Relaxed structures: GaN

Superlattices of GaN and AlN were built with (001) interfaces. Each has n planes of Ga and then n of Al, and n was varied. Each stands free: its atoms and lattice relaxed, so the two kinds of layer share one in-plane lattice. The two pure crystals are given unstrained, in the same structure.

AlGaN2 (P-4m2), 1 + 1 superlattice, relaxed in PBEsol (VASP):
{"group": "P-4m2", "cell": {"a": 3.142, "c": 4.423}, "sites": [["Al", "1a", 0, 0, 0], ["Ga", "1c", 0.5, 0.5, 0.5], ["N", "2g", 0, 0.5, 0.2397]]}

AlGaN2 (P-4m2), 1 + 1 superlattice, relaxed in LDA (Quantum ESPRESSO):
{"group": "P-4m2", "cell": {"a": 3.119, "c": 4.39}, "sites": [["Al", "1a", 0, 0, 0], ["Ga", "1c", 0.5, 0.5, 0.5], ["N", "2g", 0, 0.5, 0.24]]}

AlGaN2 (P-4m2), 1 + 1 superlattice, relaxed in LAK (VASP):
{"group": "P-4m2", "cell": {"a": 3.16, "c": 4.456}, "sites": [["Al", "1a", 0, 0, 0], ["Ga", "1c", 0.5, 0.5, 0.5], ["N", "2g", 0, 0.5, 0.2371]]}

AlGaN2 (P-4m2), 2 + 2 superlattice, relaxed in PBEsol (VASP):
{"group": "P-4m2", "cell": {"a": 3.141, "c": 8.851}, "sites": [["Al", "2g", 0, 0.5, 0.1213], ["Ga", "2g", 0, 0.5, 0.6288], ["N", "1b", 0.5, 0.5, 0], ["N", "1c", 0.5, 0.5, 0.5], ["N", "2e", 0, 0, 0.2414]]}

AlGaN2 (P-4m2), 2 + 2 superlattice, relaxed in LAK (VASP):
{"group": "P-4m2", "cell": {"a": 3.161, "c": 8.916}, "sites": [["Al", "2g", 0, 0.5, 0.12], ["Ga", "2g", 0, 0.5, 0.6301], ["N", "1b", 0.5, 0.5, 0], ["N", "1c", 0.5, 0.5, 0.5], ["N", "2e", 0, 0, 0.2387]]}

AlGaN2 (P-4m2), 3 + 3 superlattice, relaxed in PBEsol (VASP):
{"group": "P-4m2", "cell": {"a": 3.141, "c": 13.282}, "sites": [["Al", "1b", 0.5, 0.5, 0], ["Al", "2e", 0, 0, 0.1619], ["Ga", "1d", 0, 0, 0.5], ["Ga", "2f", 0.5, 0.5, 0.3284], ["N", "2g", 0, 0.5, 0.2419], ["N", "2g", 0, 0.5, 0.5857], ["N", "2g", 0, 0.5, 0.919]]}

AlGaN2 (P-4m2), 3 + 3 superlattice, relaxed in LAK (VASP):
{"group": "P-4m2", "cell": {"a": 3.159, "c": 13.377}, "sites": [["Al", "1b", 0.5, 0.5, 0], ["Al", "2e", 0, 0, 0.1602], ["Ga", "1d", 0, 0, 0.5], ["Ga", "2f", 0.5, 0.5, 0.327], ["N", "2g", 0, 0.5, 0.2394], ["N", "2g", 0, 0.5, 0.5865], ["N", "2g", 0, 0.5, 0.9198]]}
